Relaxed structures: LiMg6MnO8

One point defect at a time was put into LiMg6MnO8: O vacancy (next to 4 Mg and 2 Mn); O vacancy (next to 2 Li and 4 Mg). The perfect cell has 32 atoms. Its lattice was held, and the atoms relaxed.

A neutral O vacancy (next to 4 Mg and 2 Mn) in LiMg6MnO8 (P4/mmm), 32-atom cell, spin-polarized, relaxed in PBEsol:
{"group": "Fmmm", "cell": {"a": 8.393, "b": 8.393, "c": 16.798}, "sites": [["Li", "8d", 0.25, 0, 0.25], ["Mg", "8c", 0, 0.25, 0.25], ["Mg", "8h", 0, 0.2428, 0.5], ["Mg", "8i", 0, 0, 0.1341], ["Mg", "8i", 0, 0, 0.3714], ["Mg", "16j", 0.25, 0.25, 0.1301], ["Mn", "8g", 0.2434, 0, 0], ["O", "4b", 0, 0, 0.5], ["O", "8e", 0.25, 0.25, 0], ["O", "8f", 0.25, 0.25, 0.25], ["O", "8i", 0, 0, 0.2521], ["O", "16m", 0, 0.2489, 0.1227], ["O", "16n", 0.2455, 0, 0.1145]]}

A neutral O vacancy (next to 2 Li and 4 Mg) in LiMg6MnO8 (P4/mmm), 32-atom cell, spin-polarized, relaxed in PBEsol:
{"group": "Fmmm", "cell": {"a": 8.393, "b": 8.393, "c": 16.798}, "sites": [["Li", "8g", 0.2334, 0, 0.5], ["Mg", "8c", 0, 0.25, 0.25], ["Mg", "8h", 0, 0.2377, 0.5], ["Mg", "8i", 0, 0, 0.1269], ["Mg", "8i", 0, 0, 0.3782], ["Mg", "16j", 0.25, 0.25, 0.12], ["Mn", "8d", 0.25, 0, 0.25], ["O", "4b", 0, 0, 0.5], ["O", "8e", 0.25, 0.25, 0], ["O", "8f", 0.25, 0.25, 0.25], ["O", "8i", 0, 0, 0.2514], ["O", "16m", 0, 0.248, 0.125], ["O", "16n", 0.2481, 0, 0.129]]}
